Relaxed structures: SnZrCl6

One point defect at a time was put into SnZrCl6: Zr vacancy; Sn-on-Zr antisite; Sn vacancy. The perfect cell has 32 atoms. Its lattice was held, and the atoms relaxed.

SnZrCl6 (R-3), relaxed in PBEsol:
{"group": "R-3", "cell": {"a": 6.498, "c": 17.924}, "sites": [["Cl", "18f", 0.0132, 0.3655, 0.5881], ["Sn", "3b", 0, 0, 0.5], ["Zr", "3a", 0, 0, 0]]}

A neutral Zr vacancy in SnZrCl6 (R-3), 32-atom cell, spin-polarized, relaxed in PBEsol:
31
Lattice="0 7.5028 5.9746 -6.4976 -3.7514 5.9746 6.4976 -3.7514 5.9746" pbc="T T T"
Cl 1.032 -2.015 4.493
Cl 1.214 1.913 4.538
Cl -2.222 0.121 4.581
Cl -1.081 -1.995 7.303
Cl 2.281 0.079 7.316
Cl 1.978 -3.706 7.425
Cl -4.272 0.127 7.435
Cl -1.231 1.946 7.373
Cl 2.258 3.608 7.443
Cl -1.321 5.833 7.526
Cl -4.351 -4.079 7.568
Cl 5.714 -1.759 7.604
Sn -6.483 0.001 8.948
Sn 0.001 -0.005 8.957
Cl -5.721 1.757 10.318
Cl 4.349 4.076 10.348
Cl 1.314 -5.832 10.392
Cl -2.253 -3.611 10.466
Cl 4.275 -0.133 10.481
Cl -1.983 3.704 10.49
Cl 1.228 -1.953 10.551
Cl -2.275 -0.079 10.593
Cl 1.076 1.988 10.613
Zr -3.245 -1.878 11.942
Zr 3.252 -1.87 11.941
Zr -0.001 3.751 11.943
Cl 2.219 -0.128 13.342
Cl -1.207 -1.912 13.371
Cl -1.034 2.008 13.419
Sn -3.247 1.873 14.928
Sn 3.246 1.874 14.934

A neutral Sn-on-Zr antisite in SnZrCl6 (R-3), 32-atom cell, relaxed in PBEsol:
{"group": "R-3", "cell": {"a": 12.995, "c": 17.924}, "sites": [["Cl", "18f", 0.0064, 0.183, 0.412], ["Cl", "18f", 0.0073, 0.6832, 0.4125], ["Cl", "18f", 0.0096, 0.1602, 0.0784], ["Cl", "18f", 0.0155, 0.8425, 0.2553], ["Sn", "3a", 0, 0, 0], ["Sn", "3b", 0, 0, 0.5], ["Sn", "9d", 0, 0.5, 0.5], ["Zr", "9e", 0, 0.5, 0]]}

A neutral Sn vacancy in SnZrCl6 (R-3), 32-atom cell, relaxed in PBEsol:
31
Lattice="0 7.5028 5.9746 -6.4976 -3.7514 5.9746 6.4976 -3.7514 5.9746" pbc="T T T"
Cl 1.024 -1.945 4.173
Cl 1.254 1.657 4.387
Cl -1.627 0.089 4.936
Zr -0.111 -3.606 5.89
Zr -2.985 1.929 6.175
Cl 2.086 -3.407 6.934
Cl -1.172 5.727 7.273
Cl -4.438 -3.895 7.425
Cl -3.994 0.002 7.433
Cl 2.139 0.487 7.468
Cl -1.042 -2.294 7.604
Cl 5.381 -2.21 7.576
Cl -1.122 2.052 7.572
Cl 2.276 3.59 7.752
Sn 3.152 5.613 8.822
Sn -6.359 -0.074 8.853
Sn 3.066 -4.633 9.355
Cl 1.872 -2.452 10.277
Cl -2.364 -3.959 10.403
Cl 4.356 3.818 10.369
Cl -1.999 4.167 10.387
Cl 4.371 -0.156 10.514
Cl -5.494 2.156 10.477
Cl -2.66 0.035 10.728
Cl 0.894 -5.66 10.899
Cl 0.47 1.802 10.962
Zr -3.269 -1.946 11.829
Zr 6.319 3.668 11.924
Cl -1.033 -2.183 12.744
Cl 2.13 -0.255 13.231
Cl -1.336 1.866 13.438
